Relaxed structures: Li7O2Cl3

Hydrostatic pressure was applied to Li7O2Cl3. The atoms and the lattice relaxed at each pressure.

Li7O2Cl3 (I4/mmm), relaxed in rSCAN (VASP):
{"group": "I4/mmm", "cell": {"a": 3.82, "c": 20.373}, "sites": [["Cl", "2b", 0, 0, 0.5], ["Cl", "4e", 0, 0, 0.3101], ["Li", "2a", 0, 0, 0], ["Li", "4e", 0, 0, 0.1876], ["Li", "8g", 0, 0.5, 0.095], ["O", "4e", 0, 0, 0.0946]]}

Li7O2Cl3 (I4/mmm), at 1.5 GPa, relaxed in r2SCAN (our DFT code):
{"group": "I4/mmm", "cell": {"a": 3.79, "c": 20.224}, "sites": [["Cl", "2b", 0, 0, 0.5], ["Cl", "4e", 0, 0, 0.31], ["Li", "2a", 0, 0, 0], ["Li", "4e", 0, 0, 0.1878], ["Li", "8g", 0, 0.5, 0.0951], ["O", "4e", 0, 0, 0.0947]]}

Li7O2Cl3 (I4/mmm), at 1.5 GPa, relaxed in PBEsol (our DFT code):
{"group": "I4/mmm", "cell": {"a": 3.777, "c": 20.123}, "sites": [["Cl", "2b", 0, 0, 0.5], ["Cl", "4e", 0, 0, 0.3099], ["Li", "2a", 0, 0, 0], ["Li", "4e", 0, 0, 0.1884], ["Li", "8g", 0, 0.5, 0.0953], ["O", "4e", 0, 0, 0.095]]}

Li7O2Cl3 (I4/mmm), at 1.5 GPa, relaxed in rSCAN (VASP):
{"group": "I4/mmm", "cell": {"a": 3.785, "c": 20.176}, "sites": [["Cl", "2b", 0, 0, 0.5], ["Cl", "4e", 0, 0, 0.31], ["Li", "2a", 0, 0, 0], ["Li", "4e", 0, 0, 0.1882], ["Li", "8g", 0, 0.5, 0.0952], ["O", "4e", 0, 0, 0.0949]]}

Li7O2Cl3 (I4/mmm), at 3 GPa, relaxed in r2SCAN (our DFT code):
{"group": "I4/mmm", "cell": {"a": 3.758, "c": 20.048}, "sites": [["Cl", "2b", 0, 0, 0.5], ["Cl", "4e", 0, 0, 0.3099], ["Li", "2a", 0, 0, 0], ["Li", "4e", 0, 0, 0.1883], ["Li", "8g", 0, 0.5, 0.0952], ["O", "4e", 0, 0, 0.0949]]}

Li7O2Cl3 (I4/mmm), at 3 GPa, relaxed in PBEsol (our DFT code):
{"group": "I4/mmm", "cell": {"a": 3.744, "c": 19.951}, "sites": [["Cl", "2b", 0, 0, 0.5], ["Cl", "4e", 0, 0, 0.3098], ["Li", "2a", 0, 0, 0], ["Li", "4e", 0, 0, 0.1889], ["Li", "8g", 0, 0.5, 0.0954], ["O", "4e", 0, 0, 0.0951]]}

Li7O2Cl3 (I4/mmm), at 3 GPa, relaxed in rSCAN (VASP):
{"group": "I4/mmm", "cell": {"a": 3.754, "c": 20.003}, "sites": [["Cl", "2b", 0, 0, 0.5], ["Cl", "4e", 0, 0, 0.3099], ["Li", "2a", 0, 0, 0], ["Li", "4e", 0, 0, 0.1888], ["Li", "8g", 0, 0.5, 0.0953], ["O", "4e", 0, 0, 0.095]]}

Li7O2Cl3 (I4/mmm), at 6 GPa, relaxed in r2SCAN (our DFT code):
{"group": "I4/mmm", "cell": {"a": 3.703, "c": 19.747}, "sites": [["Cl", "2b", 0, 0, 0.5], ["Cl", "4e", 0, 0, 0.3099], ["Li", "2a", 0, 0, 0], ["Li", "4e", 0, 0, 0.1892], ["Li", "8g", 0, 0.5, 0.0954], ["O", "4e", 0, 0, 0.0952]]}

Li7O2Cl3 (I4/mmm), at 6 GPa, relaxed in PBEsol (our DFT code):
{"group": "I4/mmm", "cell": {"a": 3.689, "c": 19.649}, "sites": [["Cl", "2b", 0, 0, 0.5], ["Cl", "4e", 0, 0, 0.3098], ["Li", "2a", 0, 0, 0], ["Li", "4e", 0, 0, 0.1897], ["Li", "8g", 0, 0.5, 0.0956], ["O", "4e", 0, 0, 0.0954]]}

Li7O2Cl3 (I4/mmm), at 6 GPa, relaxed in rSCAN (VASP):
{"group": "I4/mmm", "cell": {"a": 3.7, "c": 19.711}, "sites": [["Cl", "2b", 0, 0, 0.5], ["Cl", "4e", 0, 0, 0.3099], ["Li", "2a", 0, 0, 0], ["Li", "4e", 0, 0, 0.1896], ["Li", "8g", 0, 0.5, 0.0955], ["O", "4e", 0, 0, 0.0953]]}
